Crystal record: ZrNi3Ge2 (P63/mmc)

The starting structure is a calculated one from the Alexandria database (agm002296673).

How was it computed?
Our DFT code relaxed the cell in r2SCAN, with our DFT code's soft PAW datasets, plane waves to 500 eV, Gaussian smearing of 0.1 eV. That geometry also served for the hybrid HSE06 (our DFT code). A copy was also relaxed with PBEsol (our DFT code).

Computing times, on virtual CPUs of a shared AMD EPYC server
Method | k-points | One run
r2SCAN (our DFT code) | 9×9×3 | 54 s on 1 CPU
r2SCAN (VASP) | 9×9×3 | not given
PBEsol (our DFT code) | 9×9×3 | 33 s on 1 CPU
r2SCAN+rVV10 (our DFT code) | 9×9×3 | 1.8 min on 2 CPUs
MS-PBEl (VASP) | 9×9×3 | not given
HSE06 (our DFT code) | 9×9×3 | 1.8 min on 8 CPUs
One run is the wall time to compute the 12-atom cell from scratch, at fixed geometry with those k-points, plus any analysis of its bands, orbitals and charges, which differs between methods.

The properties listed below are for a state with no moment on Ni. HSE06 tends to make a metal's bands too wide and its moments too large, so a GGA is often nearer to measurement. The density of states is a broadened average over interpolated bands, and can be 20% or more from the value at the Fermi level itself.

Where are the atoms?
The crystal is hexagonal (P63/mmc). Its primitive cell in extended XYZ format, in Å:
12
Lattice="3.958 0 0 -1.979 3.4277 0 0 0 12.1739" pbc="T T T"
Ni 0 0 0
Ni 0 0 6.087
Ni 0 2.285 1.136
Ni 1.979 1.143 11.038
Ni 1.979 1.143 7.223
Ni 0 2.285 4.951
Ge 0 2.285 7.401
Ge 1.979 1.143 4.773
Ge 1.979 1.143 1.314
Ge 0 2.285 10.86
Zr 0 0 3.043
Zr 0 0 9.13

What is known of its stability?
At 0 K, PBEsol finds no imaginary vibration at the zone centre.

What does the calculation predict?
Property | Method and value
Formation energy (eV/atom) | r2SCAN gives −0.523, PBEsol gives −0.586
Volume per atom (Å³) | r2SCAN gives 13.76, PBEsol gives 13.56
Bulk modulus (GPa) | PBEsol gives 175
Density of states within 0.4 eV of E_F (states/eV per atom) | r2SCAN gives 0.60, HSE06 gives 0.45, PBEsol gives 0.64
Shear modulus (GPa) | PBEsol gives 51
Debye temperature from elasticity (K) | PBEsol gives 347

It has no band gap in r2SCAN, and the states at the Fermi level are mainly Ni d and Zr d. It has none in HSE06 either.